Relaxed structures: MgTiO3

Hydrostatic pressure was applied to MgTiO3. The atoms and the lattice relaxed at each pressure.

MgTiO3 (R-3), at 10 GPa, relaxed in PBEsol (VASP):
{"group": "R-3", "cell": {"a": 4.98, "c": 13.529}, "sites": [["Mg", "6c", 0, 0, 0.3552], ["O", "18f", 0.0181, 0.7048, 0.7526], ["Ti", "6c", 0, 0, 0.1441]]}

MgTiO3 (R-3), at 10 GPa, relaxed in r2SCAN (VASP):
{"group": "R-3", "cell": {"a": 4.985, "c": 13.559}, "sites": [["Mg", "6c", 0, 0, 0.3546], ["O", "18f", 0.0167, 0.3132, 0.7525], ["Ti", "6c", 0, 0, 0.1442]]}
